Relaxed structures: Fe2Ni2N

Biaxial strain was applied to Fe2Ni2N in the (001) plane. Positive strain is tensile. The atoms and the rest of the lattice relaxed, so that the only stress is the imposed one.

Fe2Ni2N (P4/mmm), -2.4% biaxial strain in the (001) plane, spin-polarized, relaxed in PBE (Quantum ESPRESSO):
{"group": "P4/mmm", "cell": {"a": 3.663, "c": 3.865}, "sites": [["Fe", "1a", 0, 0, 0], ["Fe", "1c", 0.5, 0.5, 0], ["N", "1d", 0.5, 0.5, 0.5], ["Ni", "2e", 0, 0.5, 0.5]]}

Fe2Ni2N (P4/mmm), -1.2% biaxial strain in the (001) plane, spin-polarized, relaxed in PBE (Quantum ESPRESSO):
{"group": "P4/mmm", "cell": {"a": 3.709, "c": 3.832}, "sites": [["Fe", "1a", 0, 0, 0], ["Fe", "1c", 0.5, 0.5, 0], ["N", "1d", 0.5, 0.5, 0.5], ["Ni", "2e", 0, 0.5, 0.5]]}

Fe2Ni2N (P4/mmm), +1.2% biaxial strain in the (001) plane, spin-polarized, relaxed in PBE (Quantum ESPRESSO):
{"group": "P4/mmm", "cell": {"a": 3.799, "c": 3.77}, "sites": [["Fe", "1a", 0, 0, 0], ["Fe", "1c", 0.5, 0.5, 0], ["N", "1d", 0.5, 0.5, 0.5], ["Ni", "2e", 0, 0.5, 0.5]]}

Fe2Ni2N (P4/mmm), +2.4% biaxial strain in the (001) plane, spin-polarized, relaxed in PBE (Quantum ESPRESSO):
{"group": "P4/mmm", "cell": {"a": 3.844, "c": 3.742}, "sites": [["Fe", "1a", 0, 0, 0], ["Fe", "1c", 0.5, 0.5, 0], ["N", "1d", 0.5, 0.5, 0.5], ["Ni", "2e", 0, 0.5, 0.5]]}

Fe2Ni2N (P4/mmm), +2.4% biaxial strain in the (001) plane, other dimensions held, spin-polarized, relaxed in PBE (Quantum ESPRESSO):
{"group": "P4/mmm", "cell": {"a": 3.844, "c": 3.8}, "sites": [["Fe", "1a", 0, 0, 0], ["Fe", "1c", 0.5, 0.5, 0], ["N", "1d", 0.5, 0.5, 0.5], ["Ni", "2e", 0, 0.5, 0.5]]}
